Relaxed structures: HfTi2V2N5

A uniaxial stress strained HfTi2V2N5 along [0001]. Positive strain is tensile. Indices refer to the conventional cell of the ordered crystal (R-3m). The atoms and the rest of the lattice relaxed, so that the only stress is the imposed one.

HfTi2V2N5 (R-3m), relaxed in PBEsol (VASP):
{"group": "R-3m", "cell": {"a": 3.0, "c": 36.135}, "sites": [["Hf", "3b", 0, 0, 0.5], ["N", "3a", 0, 0, 0], ["N", "6c", 0, 0, 0.2032], ["N", "6c", 0, 0, 0.3996], ["Ti", "6c", 0, 0, 0.2992], ["V", "6c", 0, 0, 0.0977]]}

HfTi2V2N5 (R-3m), -1.6% uniaxial strain along [0001], relaxed in r2SCAN (VASP):
{"group": "R-3m", "cell": {"a": 3.043, "c": 35.727}, "sites": [["Hf", "3b", 0, 0, 0.5], ["N", "3a", 0, 0, 0], ["N", "6c", 0, 0, 0.2023], ["N", "6c", 0, 0, 0.3994], ["Ti", "6c", 0, 0, 0.2986], ["V", "6c", 0, 0, 0.0973]]}

HfTi2V2N5 (R-3m), -1.6% uniaxial strain along [0001], relaxed in PBEsol (VASP):
{"group": "R-3m", "cell": {"a": 3.016, "c": 35.557}, "sites": [["Hf", "3b", 0, 0, 0.5], ["N", "3a", 0, 0, 0], ["N", "6c", 0, 0, 0.2031], ["N", "6c", 0, 0, 0.3996], ["Ti", "6c", 0, 0, 0.299], ["V", "6c", 0, 0, 0.0974]]}

HfTi2V2N5 (R-3m), -0.8% uniaxial strain along [0001], relaxed in r2SCAN (VASP):
{"group": "R-3m", "cell": {"a": 3.036, "c": 36.018}, "sites": [["Hf", "3b", 0, 0, 0.5], ["N", "3a", 0, 0, 0], ["N", "6c", 0, 0, 0.2023], ["N", "6c", 0, 0, 0.3994], ["Ti", "6c", 0, 0, 0.2987], ["V", "6c", 0, 0, 0.0974]]}

HfTi2V2N5 (R-3m), -0.8% uniaxial strain along [0001], relaxed in PBEsol (VASP):
{"group": "R-3m", "cell": {"a": 3.008, "c": 35.846}, "sites": [["Hf", "3b", 0, 0, 0.5], ["N", "3a", 0, 0, 0], ["N", "6c", 0, 0, 0.2031], ["N", "6c", 0, 0, 0.3996], ["Ti", "6c", 0, 0, 0.2991], ["V", "6c", 0, 0, 0.0975]]}

HfTi2V2N5 (R-3m), +0.8% uniaxial strain along [0001], relaxed in r2SCAN (VASP):
{"group": "R-3m", "cell": {"a": 3.021, "c": 36.599}, "sites": [["Hf", "3b", 0, 0, 0.5], ["N", "3a", 0, 0, 0], ["N", "6c", 0, 0, 0.2024], ["N", "6c", 0, 0, 0.3994], ["Ti", "6c", 0, 0, 0.299], ["V", "6c", 0, 0, 0.0976]]}

HfTi2V2N5 (R-3m), +0.8% uniaxial strain along [0001], relaxed in PBEsol (VASP):
{"group": "R-3m", "cell": {"a": 2.992, "c": 36.424}, "sites": [["Hf", "3b", 0, 0, 0.5], ["N", "3a", 0, 0, 0], ["N", "6c", 0, 0, 0.2032], ["N", "6c", 0, 0, 0.3996], ["Ti", "6c", 0, 0, 0.2994], ["V", "6c", 0, 0, 0.0978]]}

HfTi2V2N5 (R-3m), +1.6% uniaxial strain along [0001], relaxed in r2SCAN (VASP):
{"group": "R-3m", "cell": {"a": 3.013, "c": 36.889}, "sites": [["Hf", "3b", 0, 0, 0.5], ["N", "3a", 0, 0, 0], ["N", "6c", 0, 0, 0.2024], ["N", "6c", 0, 0, 0.3994], ["Ti", "6c", 0, 0, 0.2991], ["V", "6c", 0, 0, 0.0978]]}

HfTi2V2N5 (R-3m), +1.6% uniaxial strain along [0001], relaxed in PBEsol (VASP):
{"group": "R-3m", "cell": {"a": 2.985, "c": 36.713}, "sites": [["Hf", "3b", 0, 0, 0.5], ["N", "3a", 0, 0, 0], ["N", "6c", 0, 0, 0.2032], ["N", "6c", 0, 0, 0.3995], ["Ti", "6c", 0, 0, 0.2995], ["V", "6c", 0, 0, 0.0979]]}

HfTi2V2N5 (R-3m), +1.6% uniaxial strain along [0001], other dimensions held, relaxed in r2SCAN (VASP):
{"group": "R-3m", "cell": {"a": 3.029, "c": 36.889}, "sites": [["Hf", "3b", 0, 0, 0.5], ["N", "3a", 0, 0, 0], ["N", "6c", 0, 0, 0.2023], ["N", "6c", 0, 0, 0.3994], ["Ti", "6c", 0, 0, 0.299], ["V", "6c", 0, 0, 0.0976]]}

HfTi2V2N5 (R-3m), +1.6% uniaxial strain along [0001], other dimensions held, relaxed in PBEsol (VASP):
{"group": "R-3m", "cell": {"a": 3.0, "c": 36.713}, "sites": [["Hf", "3b", 0, 0, 0.5], ["N", "3a", 0, 0, 0], ["N", "6c", 0, 0, 0.2031], ["N", "6c", 0, 0, 0.3996], ["Ti", "6c", 0, 0, 0.2994], ["V", "6c", 0, 0, 0.0978]]}
